Relaxed structures: CdHgSeTe

In CdHgSeTe, every Cd atom was replaced by Mg, Mn or Pb. Each began in the structure of CdHgSeTe, and the atoms and the lattice relaxed within its symmetry.

CdHgSeTe (P3m1), relaxed in r2SCANh (VASP):
{"group": "P3m1", "cell": {"a": 4.495, "c": 14.615}, "sites": [["Cd", "1c", "2/3", "1/3", 0.2476], ["Cd", "1c", "2/3", "1/3", 0.7504], ["Hg", "1b", "1/3", "2/3", 0.0135], ["Hg", "1b", "1/3", "2/3", 0.4874], ["Se", "1b", "1/3", "2/3", 0.197], ["Se", "1c", "2/3", "1/3", 0.4303], ["Te", "1b", "1/3", "2/3", 0.68], ["Te", "1c", "2/3", "1/3", 0.9436]]}

CdHgSeTe (P3m1), relaxed in HSE06 (our DFT code):
{"group": "P3m1", "cell": {"a": 4.501, "c": 14.706}, "sites": [["Cd", "1c", "2/3", "1/3", 0.2489], ["Cd", "1c", "2/3", "1/3", 0.7502], ["Hg", "1b", "1/3", "2/3", 0.0147], ["Hg", "1b", "1/3", "2/3", 0.4862], ["Se", "1b", "1/3", "2/3", 0.1965], ["Se", "1c", "2/3", "1/3", 0.4308], ["Te", "1b", "1/3", "2/3", 0.6794], ["Te", "1c", "2/3", "1/3", 0.9433]]}

MgHgSeTe (P3m1), relaxed in r2SCAN (our DFT code):
{"group": "P3m1", "cell": {"a": 4.459, "c": 14.497}, "sites": [["Hg", "1b", "1/3", "2/3", 0.0184], ["Hg", "1b", "1/3", "2/3", 0.4848], ["Mg", "1c", "2/3", "1/3", 0.2474], ["Mg", "1c", "2/3", "1/3", 0.7478], ["Se", "1b", "1/3", "2/3", 0.2029], ["Se", "1c", "2/3", "1/3", 0.426], ["Te", "1b", "1/3", "2/3", 0.6809], ["Te", "1c", "2/3", "1/3", 0.9418]]}

MgHgSeTe (P3m1), relaxed in PBEsol (our DFT code):
{"group": "P3m1", "cell": {"a": 4.436, "c": 14.383}, "sites": [["Hg", "1b", "1/3", "2/3", 0.0186], ["Hg", "1b", "1/3", "2/3", 0.4837], ["Mg", "1c", "2/3", "1/3", 0.247], ["Mg", "1c", "2/3", "1/3", 0.748], ["Se", "1b", "1/3", "2/3", 0.2029], ["Se", "1c", "2/3", "1/3", 0.427], ["Te", "1b", "1/3", "2/3", 0.6799], ["Te", "1c", "2/3", "1/3", 0.9431]]}

MgHgSeTe (P3m1), relaxed in HSE06 (our DFT code):
{"group": "P3m1", "cell": {"a": 4.457, "c": 14.489}, "sites": [["Hg", "1b", "1/3", "2/3", 0.0179], ["Hg", "1b", "1/3", "2/3", 0.485], ["Mg", "1c", "2/3", "1/3", 0.2476], ["Mg", "1c", "2/3", "1/3", 0.7482], ["Se", "1b", "1/3", "2/3", 0.202], ["Se", "1c", "2/3", "1/3", 0.4265], ["Te", "1b", "1/3", "2/3", 0.6808], ["Te", "1c", "2/3", "1/3", 0.9421]]}

MnHgSeTe (P3m1), spin-polarized, not the ground state, relaxed in r2SCAN (our DFT code):
{"group": "P3m1", "cell": {"a": 4.429, "c": 14.385}, "sites": [["Hg", "1b", "1/3", "2/3", 0.0186], ["Hg", "1b", "1/3", "2/3", 0.4859], ["Mn", "1c", "2/3", "1/3", 0.2469], ["Mn", "1c", "2/3", "1/3", 0.7487], ["Se", "1b", "1/3", "2/3", 0.2038], ["Se", "1c", "2/3", "1/3", 0.4241], ["Te", "1b", "1/3", "2/3", 0.6835], ["Te", "1c", "2/3", "1/3", 0.9384]]}

MnHgSeTe (P3m1), spin-polarized, not the ground state, relaxed in PBEsol (our DFT code):
{"group": "P3m1", "cell": {"a": 4.365, "c": 14.163}, "sites": [["Hg", "1b", "1/3", "2/3", 0.0198], ["Hg", "1b", "1/3", "2/3", 0.4864], ["Mn", "1c", "2/3", "1/3", 0.246], ["Mn", "1c", "2/3", "1/3", 0.7485], ["Se", "1b", "1/3", "2/3", 0.2057], ["Se", "1c", "2/3", "1/3", 0.4224], ["Te", "1b", "1/3", "2/3", 0.6855], ["Te", "1c", "2/3", "1/3", 0.9358]]}

MnHgSeTe (P3m1), spin-polarized, not the ground state, relaxed in HSE06 (our DFT code):
{"group": "P3m1", "cell": {"a": 4.446, "c": 14.426}, "sites": [["Hg", "1b", "1/3", "2/3", 0.0175], ["Hg", "1b", "1/3", "2/3", 0.4857], ["Mn", "1c", "2/3", "1/3", 0.2472], ["Mn", "1c", "2/3", "1/3", 0.7489], ["Se", "1b", "1/3", "2/3", 0.2023], ["Se", "1c", "2/3", "1/3", 0.4258], ["Te", "1b", "1/3", "2/3", 0.6823], ["Te", "1c", "2/3", "1/3", 0.9404]]}

PbHgSeTe (P3m1), unstable to distortion according to a learned potential, relaxed in r2SCAN (our DFT code):
{"group": "P3m1", "cell": {"a": 4.503, "c": 17.134}, "sites": [["Hg", "1b", "1/3", "2/3", 0.0168], ["Hg", "1b", "1/3", "2/3", 0.4847], ["Pb", "1c", "2/3", "1/3", 0.2539], ["Pb", "1c", "2/3", "1/3", 0.7528], ["Se", "1b", "1/3", "2/3", 0.1789], ["Se", "1c", "2/3", "1/3", 0.4452], ["Te", "1b", "1/3", "2/3", 0.6591], ["Te", "1c", "2/3", "1/3", 0.9587]]}

PbHgSeTe (P3m1), unstable to distortion according to a learned potential, relaxed in PBEsol (our DFT code):
{"group": "P3m1", "cell": {"a": 4.467, "c": 16.835}, "sites": [["Hg", "1b", "1/3", "2/3", 0.017], ["Hg", "1b", "1/3", "2/3", 0.4853], ["Pb", "1c", "2/3", "1/3", 0.2547], ["Pb", "1c", "2/3", "1/3", 0.754], ["Se", "1b", "1/3", "2/3", 0.1785], ["Se", "1c", "2/3", "1/3", 0.4443], ["Te", "1b", "1/3", "2/3", 0.6589], ["Te", "1c", "2/3", "1/3", 0.9573]]}

PbHgSeTe (P3m1), unstable to distortion according to a learned potential, relaxed in r2SCANh (VASP):
{"group": "P3m1", "cell": {"a": 4.493, "c": 17.093}, "sites": [["Hg", "1b", "1/3", "2/3", 0.0154], ["Hg", "1b", "1/3", "2/3", 0.4863], ["Pb", "1c", "2/3", "1/3", 0.2532], ["Pb", "1c", "2/3", "1/3", 0.7536], ["Se", "1b", "1/3", "2/3", 0.1782], ["Se", "1c", "2/3", "1/3", 0.4456], ["Te", "1b", "1/3", "2/3", 0.6596], ["Te", "1c", "2/3", "1/3", 0.9581]]}

PbHgSeTe (P3m1), unstable to distortion according to a learned potential, relaxed in HSE06 (our DFT code):
{"group": "P3m1", "cell": {"a": 4.511, "c": 17.108}, "sites": [["Hg", "1b", "1/3", "2/3", 0.0155], ["Hg", "1b", "1/3", "2/3", 0.4857], ["Pb", "1c", "2/3", "1/3", 0.2526], ["Pb", "1c", "2/3", "1/3", 0.7529], ["Se", "1b", "1/3", "2/3", 0.1785], ["Se", "1c", "2/3", "1/3", 0.4459], ["Te", "1b", "1/3", "2/3", 0.6599], ["Te", "1c", "2/3", "1/3", 0.9589]]}

PbHgSeTe (P3m1), held on the lattice of CdHgSeTe, relaxed in r2SCAN (our DFT code):
{"group": "P3m1", "cell": {"a": 4.502, "c": 14.709}, "sites": [["Hg", "1b", "1/3", "2/3", 0.0171], ["Hg", "1b", "1/3", "2/3", 0.4364], ["Pb", "1c", "2/3", "1/3", 0.2674], ["Pb", "1c", "2/3", "1/3", 0.7483], ["Se", "1b", "1/3", "2/3", 0.1966], ["Se", "1c", "2/3", "1/3", 0.4726], ["Te", "1b", "1/3", "2/3", 0.6483], ["Te", "1c", "2/3", "1/3", 0.9634]]}

PbHgSeTe (P3m1), held on the lattice of CdHgSeTe, relaxed in PBEsol (our DFT code):
{"group": "P3m1", "cell": {"a": 4.46, "c": 14.571}, "sites": [["Hg", "1b", "1/3", "2/3", 0.0172], ["Hg", "1b", "1/3", "2/3", 0.4293], ["Pb", "1c", "2/3", "1/3", 0.2743], ["Pb", "1c", "2/3", "1/3", 0.7464], ["Se", "1b", "1/3", "2/3", 0.1959], ["Se", "1c", "2/3", "1/3", 0.4842], ["Te", "1b", "1/3", "2/3", 0.6446], ["Te", "1c", "2/3", "1/3", 0.958]]}

PbHgSeTe (P3m1), held on the lattice of CdHgSeTe, relaxed in HSE06 (our DFT code):
{"group": "P3m1", "cell": {"a": 4.502, "c": 14.705}, "sites": [["Hg", "1b", "1/3", "2/3", 0.0169], ["Hg", "1b", "1/3", "2/3", 0.4434], ["Pb", "1c", "2/3", "1/3", 0.2642], ["Pb", "1c", "2/3", "1/3", 0.7482], ["Se", "1b", "1/3", "2/3", 0.1962], ["Se", "1c", "2/3", "1/3", 0.4682], ["Te", "1b", "1/3", "2/3", 0.6489], ["Te", "1c", "2/3", "1/3", 0.964]]}
